Relaxed structures: La3Pt3Bi4

One point defect at a time was put into La3Pt3Bi4: La vacancy; Pt vacancy; Pt-on-Bi antisite. The perfect cell has 40 atoms. Its lattice was held, and the atoms relaxed.

A neutral La vacancy in La3Pt3Bi4 (I-43d), 40-atom cell, relaxed in r2SCAN:
{"group": "P-4", "cell": {"a": 10.229, "c": 10.229}, "sites": [["Bi", "4h", 0.0824, 0.8339, 0.2085], ["Bi", "4h", 0.0825, 0.6647, 0.544], ["Bi", "4h", 0.1824, 0.4232, 0.954], ["Bi", "4h", 0.3377, 0.4165, 0.2854], ["La", "1b", 0, 0, 0.5], ["La", "2g", 0, 0.5, 0.2556], ["La", "4h", 0.1253, 0.7511, 0.8756], ["La", "4h", 0.2497, 0.3732, 0.6215], ["Pt", "1a", 0, 0, 0], ["Pt", "1d", 0.5, 0.5, 0.5], ["Pt", "2g", 0, 0.5, 0.7591], ["Pt", "4h", 0.1267, 0.2516, 0.3738], ["Pt", "4h", 0.2397, 0.6221, 0.1331]]}

A neutral La vacancy in La3Pt3Bi4 (I-43d), 40-atom cell, relaxed in PBEsol:
{"group": "P-4", "cell": {"a": 10.107, "c": 10.107}, "sites": [["Bi", "4h", 0.0848, 0.663, 0.5415], ["Bi", "4h", 0.0848, 0.8362, 0.2109], ["Bi", "4h", 0.1787, 0.4204, 0.9563], ["Bi", "4h", 0.3399, 0.4141, 0.2826], ["La", "1b", 0, 0, 0.5], ["La", "2g", 0, 0.5, 0.2531], ["La", "4h", 0.1247, 0.751, 0.876], ["La", "4h", 0.2498, 0.3732, 0.6214], ["Pt", "1a", 0, 0, 0], ["Pt", "1d", 0.5, 0.5, 0.5], ["Pt", "2g", 0, 0.5, 0.7567], ["Pt", "4h", 0.1265, 0.2515, 0.3736], ["Pt", "4h", 0.2418, 0.623, 0.1323]]}

A neutral Pt vacancy in La3Pt3Bi4 (I-43d), 40-atom cell, relaxed in r2SCAN:
{"group": "P-4", "cell": {"a": 10.229, "c": 10.229}, "sites": [["Bi", "4h", 0.0804, 0.8342, 0.2019], ["Bi", "4h", 0.0836, 0.6658, 0.5441], ["Bi", "4h", 0.1674, 0.4157, 0.9573], ["Bi", "4h", 0.334, 0.4131, 0.2922], ["La", "1b", 0, 0, 0.5], ["La", "1c", 0.5, 0.5, 0], ["La", "2g", 0, 0.5, 0.2527], ["La", "4h", 0.1224, 0.7528, 0.8773], ["La", "4h", 0.2512, 0.3714, 0.6254], ["Pt", "1d", 0.5, 0.5, 0.5], ["Pt", "2g", 0, 0.5, 0.7522], ["Pt", "4h", 0.1222, 0.2493, 0.3762], ["Pt", "4h", 0.2499, 0.6213, 0.126]]}

A neutral Pt vacancy in La3Pt3Bi4 (I-43d), 40-atom cell, relaxed in PBEsol:
{"group": "P-4", "cell": {"a": 10.107, "c": 10.107}, "sites": [["Bi", "4h", 0.0812, 0.8377, 0.2019], ["Bi", "4h", 0.0859, 0.6641, 0.5416], ["Bi", "4h", 0.1653, 0.4135, 0.9595], ["Bi", "4h", 0.3358, 0.4114, 0.2903], ["La", "1b", 0, 0, 0.5], ["La", "1c", 0.5, 0.5, 0], ["La", "2g", 0, 0.5, 0.2516], ["La", "4h", 0.1231, 0.7515, 0.877], ["La", "4h", 0.2508, 0.3717, 0.6254], ["Pt", "1d", 0.5, 0.5, 0.5], ["Pt", "2g", 0, 0.5, 0.7517], ["Pt", "4h", 0.1218, 0.2493, 0.3755], ["Pt", "4h", 0.2501, 0.6221, 0.1264]]}

A neutral Pt-on-Bi antisite in La3Pt3Bi4 (I-43d), 40-atom cell, relaxed in r2SCAN:
{"group": "R3", "cell": {"a": 14.466, "c": 17.717}, "sites": [["Bi", "3a", 0, 0, 0.167], ["Bi", "3a", 0, 0, 0.4179], ["Bi", "3a", 0, 0, 0.6679], ["Bi", "9b", 0.0523, 0.2768, 0.6121], ["Bi", "9b", 0.0526, 0.6115, 0.0277], ["Bi", "9b", 0.0539, 0.6107, 0.5258], ["Bi", "9b", 0.0544, 0.2789, 0.1114], ["La", "9b", 0.168, 0.7081, 0.2081], ["La", "9b", 0.1685, 0.4607, 0.9592], ["La", "9b", 0.1747, 0.7089, 0.7046], ["La", "9b", 0.1756, 0.465, 0.4638], ["Pt", "3a", 0, 0, 0.9299], ["Pt", "9b", 0.0434, 0.8329, 0.207], ["Pt", "9b", 0.0444, 0.2113, 0.9549], ["Pt", "9b", 0.0461, 0.2132, 0.4574], ["Pt", "9b", 0.0475, 0.835, 0.7071]]}

A neutral Pt-on-Bi antisite in La3Pt3Bi4 (I-43d), 40-atom cell, relaxed in PBEsol:
{"group": "R3", "cell": {"a": 14.293, "c": 17.505}, "sites": [["Bi", "3a", 0, 0, 0.1655], ["Bi", "3a", 0, 0, 0.4162], ["Bi", "3a", 0, 0, 0.665], ["Bi", "9b", 0.0497, 0.2761, 0.6125], ["Bi", "9b", 0.0508, 0.2777, 0.1118], ["Bi", "9b", 0.0523, 0.7729, 0.3615], ["Bi", "9b", 0.0531, 0.7746, 0.8602], ["La", "9b", 0.1681, 0.7083, 0.2081], ["La", "9b", 0.1685, 0.4607, 0.9593], ["La", "9b", 0.1736, 0.7085, 0.7049], ["La", "9b", 0.1768, 0.4667, 0.4637], ["Pt", "3a", 0, 0, 0.9272], ["Pt", "9b", 0.0437, 0.8336, 0.2069], ["Pt", "9b", 0.0438, 0.2095, 0.9553], ["Pt", "9b", 0.0462, 0.213, 0.4573], ["Pt", "9b", 0.0474, 0.8354, 0.7072]]}
